Relaxed structures: CaGe2O5

In CaGe2O5, one Ge atom in 8 (6-fold site) was replaced by V or Fe. All runs used one cell of 32 atoms, in which the atoms and the lattice relaxed.

CaGe2O5 (Pbam), relaxed in r2SCAN+rVV10:
{"group": "Pbam", "cell": {"a": 7.273, "b": 8.282, "c": 5.711}, "sites": [["Ca", "4g", 0.134, 0.3336, 0], ["Ge", "4e", 0, 0, 0.2464], ["Ge", "4h", 0.1084, 0.6461, 0.5], ["O", "4f", 0, 0.5, 0.2914], ["O", "4g", 0.1584, 0.0554, 0], ["O", "4h", 0.1563, 0.0722, 0.5], ["O", "8i", 0.1066, 0.7927, 0.2597]]}

V substituting for Ge (6-fold site) in CaGe2O5 (Pbam), 1 in 8, spin-polarized, relaxed in r2SCAN:
32
Lattice="0 0 5.7515 7.339 0.0103 0 0.0116 8.2823 0" pbc="T T T"
Ca 4.662 1.376 0.004
Ca 1.016 2.759 0.001
O 4.829 3.69 0.012
O 2.521 4.602 0.012
Ca 6.335 5.533 0.001
Ca 2.688 6.917 0.004
V 0 0 1.346
Ge 3.675 4.146 1.427
O 6.559 1.712 1.523
O 2.906 2.429 1.508
O 4.445 5.864 1.508
O 0.792 6.581 1.523
O 3.67 0.005 1.694
O 0.006 4.141 1.691
O 1.164 0.638 2.886
Ge 2.87 1.212 2.893
Ge 6.534 2.957 2.892
O 4.823 3.561 2.883
O 2.527 4.732 2.883
Ge 0.817 5.336 2.892
Ge 4.481 7.081 2.893
O 6.186 7.655 2.886
O 3.67 0.005 4.084
O 0.006 4.141 4.083
O 6.545 1.733 4.242
O 0.806 6.56 4.242
Ge 0 0 4.256
O 2.915 2.435 4.269
Ge 3.675 4.146 4.346
O 4.436 5.858 4.269
O 1.148 0.455 5.683
O 6.203 7.837 5.683

V substituting for Ge (6-fold site) in CaGe2O5 (Pbam), 1 in 8, spin-polarized, relaxed in PBEsol:
32
Lattice="0 0 5.7574 7.3438 0.0092 0 0.0103 8.282 0" pbc="T T T"
Ca 4.668 1.375 0.006
Ca 1.016 2.754 0.003
O 4.843 3.685 0.011
O 2.511 4.606 0.011
Ca 6.338 5.537 0.003
Ca 2.686 6.916 0.006
V 0 0 1.344
Ge 3.677 4.146 1.425
O 6.559 1.706 1.517
O 2.9 2.424 1.494
O 4.455 5.867 1.494
O 0.795 6.585 1.517
O 3.672 0.005 1.687
O 0.005 4.141 1.683
O 1.154 0.644 2.876
Ge 2.871 1.213 2.894
Ge 6.54 2.952 2.895
O 4.818 3.548 2.885
O 2.536 4.743 2.885
Ge 0.814 5.339 2.895
Ge 4.483 7.078 2.894
O 6.2 7.647 2.876
O 3.672 0.005 4.096
O 0.005 4.141 4.095
Ge 0 0 4.259
O 6.543 1.736 4.263
O 2.906 2.429 4.288
O 4.448 5.862 4.288
O 0.811 6.555 4.263
Ge 3.677 4.146 4.353
O 1.152 0.455 5.699
O 6.202 7.836 5.699

V substituting for Ge (6-fold site) in CaGe2O5 (Pbam), 1 in 8, spin-polarized, relaxed in r2SCAN+rVV10:
32
Lattice="0 0 5.7393 7.2971 0.0102 0 0.0114 8.2699 0" pbc="T T T"
Ca 4.627 1.374 0.004
Ca 1 2.754 0.001
O 4.809 3.683 0.012
O 2.499 4.597 0.012
Ca 6.308 5.526 0.001
Ca 2.681 6.906 0.004
V 0 0 1.344
Ge 3.654 4.14 1.423
O 6.513 1.709 1.517
O 2.882 2.426 1.502
O 4.427 5.854 1.502
O 0.795 6.571 1.517
O 3.649 0.005 1.688
O 0.006 4.135 1.685
O 1.154 0.64 2.879
Ge 2.855 1.213 2.886
Ge 6.498 2.95 2.886
O 4.793 3.553 2.877
O 2.516 4.727 2.877
Ge 0.81 5.331 2.886
Ge 4.453 7.067 2.886
O 6.155 7.64 2.879
O 3.649 0.005 4.076
O 0.006 4.135 4.076
Ge 0 0 4.25
O 6.501 1.729 4.236
O 0.808 6.551 4.236
O 2.891 2.431 4.263
Ge 3.654 4.14 4.338
O 4.417 5.849 4.263
O 1.149 0.456 5.672
O 6.159 7.824 5.672

Fe substituting for Ge (6-fold site) in CaGe2O5 (Pbam), 1 in 8, spin-polarized, relaxed in r2SCAN:
32
Lattice="0 0 5.7403 7.3356 0.011 0 0.0124 8.2823 0" pbc="T T T"
Ca 4.667 1.376 0.007
Ca 1.009 2.755 0.004
O 4.828 3.691 0.01
O 2.52 4.602 0.01
Ca 6.339 5.538 0.004
Ca 2.681 6.917 0.007
Fe 0 0 1.391
Ge 3.674 4.147 1.423
O 6.569 1.737 1.482
O 2.902 2.429 1.504
O 4.446 5.865 1.504
O 0.779 6.556 1.482
O 3.668 0.005 1.689
O 0.006 4.141 1.679
O 1.161 0.628 2.888
Ge 2.873 1.213 2.885
Ge 6.538 2.951 2.882
O 4.824 3.557 2.875
O 2.524 4.737 2.875
Ge 0.81 5.342 2.882
Ge 4.475 7.08 2.885
O 6.186 7.665 2.888
O 3.668 0.005 4.076
O 0.006 4.141 4.07
O 6.546 1.73 4.234
O 0.802 6.564 4.234
Ge 0 0 4.282
O 2.911 2.434 4.259
Ge 3.674 4.147 4.337
O 4.437 5.859 4.259
O 1.16 0.458 5.678
O 6.188 7.835 5.678

Fe substituting for Ge (6-fold site) in CaGe2O5 (Pbam), 1 in 8, spin-polarized, relaxed in PBEsol (doubtful):
32
Lattice="0 0 5.7251 7.3095 -0.0013 0 -0.0015 8.2743 0" pbc="T T T"
O 1.131 0.446 0.011
Ca 4.655 1.368 0.011
Ca 0.987 2.742 0.011
O 4.818 3.673 0
O 2.49 4.6 0
Ca 6.321 5.531 0.011
Ca 2.653 6.905 0.011
O 6.177 7.827 0.011
Fe 0 0 1.401
Ge 3.654 4.136 1.407
O 6.551 1.698 1.468
O 2.87 2.416 1.472
O 4.438 5.857 1.472
O 0.757 6.575 1.468
O 3.655 -0.001 1.664
O -0.001 4.137 1.658
O 1.127 0.604 2.858
Ge 2.848 1.205 2.861
Ge 6.519 2.924 2.871
O 4.792 3.523 2.857
O 2.516 4.75 2.857
Ge 0.789 5.349 2.871
Ge 4.46 7.068 2.861
O 6.181 7.669 2.858
O 3.655 -0.001 4.068
O -0.001 4.137 4.064
O 6.514 1.724 4.248
O 0.794 6.549 4.248
Ge 0 0 4.284
O 2.866 2.417 4.251
Ge 3.654 4.136 4.316
O 4.442 5.856 4.251

Fe substituting for Ge (6-fold site) in CaGe2O5 (Pbam), 1 in 8, spin-polarized, relaxed in r2SCAN+rVV10:
32
Lattice="0 0 5.7287 7.2948 0.0123 0 0.0139 8.2675 0" pbc="T T T"
Ca 4.632 1.375 0.006
Ca 0.995 2.75 0.004
O 4.809 3.683 0.01
O 2.5 4.597 0.01
Ca 6.314 5.53 0.004
Ca 2.677 6.905 0.006
Fe 0 0 1.388
Ge 3.654 4.14 1.418
O 6.525 1.733 1.476
O 2.879 2.426 1.498
O 4.429 5.854 1.498
O 0.784 6.547 1.476
O 3.647 0.006 1.683
O 0.007 4.134 1.674
O 1.151 0.632 2.883
Ge 2.858 1.215 2.879
Ge 6.505 2.944 2.876
O 4.795 3.548 2.869
O 2.514 4.732 2.869
Ge 0.804 5.336 2.876
Ge 4.45 7.065 2.879
O 6.158 7.648 2.883
O 3.647 0.006 4.069
O 0.007 4.134 4.063
O 6.502 1.727 4.229
O 0.807 6.553 4.229
Ge 0 0 4.276
O 2.889 2.432 4.253
Ge 3.654 4.14 4.329
O 4.42 5.848 4.253
O 1.162 0.46 5.667
O 6.147 7.819 5.667
